Crystal record: Rh2Pt4In5Sn3 (Pm)

Rh2Pt4In5Sn3 was built from RhPt2Sn4 (R-3m) by replacing 62.5% of the Sn by In in an ordered pattern.

Method
Structure relaxed by r2SCAN in our DFT code. Relaxed separately: the hybrid HSE06 (our DFT code), PBEsol (our DFT code) and the machine-learned potential PET-OMat-S.

Computing times, on virtual CPUs of a shared AMD EPYC server
Method | k-points | One run
r2SCAN (our DFT code) | 8×5×4 | 2.2 min on 2 CPUs
r2SCAN (VASP) | 8×5×4 | not given
PBEsol (our DFT code) | 8×5×4 | 3.4 min on 1 CPU
r2SCAN+rVV10 (our DFT code) | 8×5×4 | 2.3 min on 2 CPUs
HSE06 (our DFT code) | 8×5×4 | 2 min on 12 CPUs
HISS (our DFT code) | 8×5×4 | 2.1 min on 12 CPUs
PET-OMat-S | n/a | under 1 s on 1 CPU
One run is the wall time to compute the 14-atom cell from scratch, at fixed geometry with those k-points, plus any analysis of its bands, orbitals and charges, which differs between methods.

HSE06 tends to make a metal's bands too wide and its moments too large, so a GGA is often nearer to measurement. The density of states is a broadened average over interpolated bands, and can be 20% or more from the value at the Fermi level itself.

Structure
The crystal is monoclinic (Pm). Its primitive cell in extended XYZ format, in Å:
14
Lattice="-2.1045 -3.6451 0 -6.2258 3.5945 0.0086 2.085 -1.2038 -9.6445" pbc="T T T"
Rh -4.093 2.363 -9.622
Rh -2.125 -1.203 -9.617
Sn -4.136 2.388 -3.868
Sn -2.077 -1.231 -3.937
Sn -2.037 1.176 -8.352
In 0.021 -0.012 -5.761
In -4.201 -0.004 -5.697
In -0.003 -2.428 -8.36
In -6.273 1.192 -1.327
In -2.069 1.195 -1.264
Pt -4.113 2.374 -6.895
Pt -2.114 -1.209 -6.859
Pt -0.012 0.007 -2.786
Pt -4.148 -0.035 -2.746

Stability
At 0 K, PET-OMat-S finds no imaginary vibration in a supercell of 28 atoms.

Properties
Method | Formation energy (eV/atom) | Volume per atom (Å³) | Bulk modulus (GPa) | Density of states within 0.4 eV of E_F (states/eV per atom)
r2SCAN | −0.466 | 20.84 | n/a | 0.44
HSE06 | −0.527 | 20.73 | n/a | 0.35
PBEsol | −0.394 | 20.52 | n/a | 0.46
PET-OMat-S | −0.409 | 21.54 | 99 | n/a

It has no band gap in r2SCAN. It has none in HSE06 or HISS either.